HfNi4P2 (P42/mnm)

The starting structure is Materials Project mp-1104541.

VASP relaxed the atoms and the lattice in PBE, with PBE PAW potentials (P, Ni_pv, Hf_pv), a 520 eV cutoff, Gaussian smearing of 0.1 eV and 4×4×8 k-points along the computed cell's own vectors. The spins are collinear and spin–orbit coupling is left out, so no moment has an orbital part. An atom's moment is the part within a sphere round it, so the atoms' moments needn't add up to the cell's.

Computing times, on virtual CPUs of a shared Intel Xeon server
Method | k-points | Work | Runs | Total CPU time
PBE (VASP) | 4×4×8 | 1 cell of 14 atoms, relaxed | 5 | 10 h
A total includes any relaxation, mostly from another method's geometry, and further runs for band edges, spin states, other properties or references, whose cells and meshes can differ.

The PBE formation energy is against the pure elements, each relaxed by the same method, and has no fitted corrections. In a test on known compounds, such values lay typically 0.05 eV per atom from measured enthalpies, and over 0.18 in one case of ten. It doesn't show whether the crystal is stable against other compounds.

The crystal is tetragonal, P42/mnm (No. 136), with a = 6.911 Å, c = 3.561 Å. These and the sites are of the conventional cell, and the computed one has 14 atoms.

Element | Site | Position | Spin moment in PBE (μB)
P | 4g | 0.2197, 0.7803, 0 | 0.00
Ni | 8i | 0.0830, 0.3322, 0 | 0.00
Hf | 2b | 0, 0, 1/2 | 0.00

Net spin moment of the 14-atom cell: PBE gives 0.00 μB
Formation energy: PBE gives −0.778 eV/atom
Volume: PBE gives 12.15 Å³ per atom

In PBE the state given has no atom with a moment of 0.1 μB or more, and no gap or one of under 0.1 eV. Its spins started with sizes of 1.5 μB on Ni. The crystal was first relaxed from a start with parallel spins, and two other patterns of signs were then tried at that geometry. Both ended with much the same moments as the first. An order that wasn't tried may lie lower. The relaxation kept the symmetry of the atoms and their starting spins. Any distortions of under 0.02 Å were then averaged out.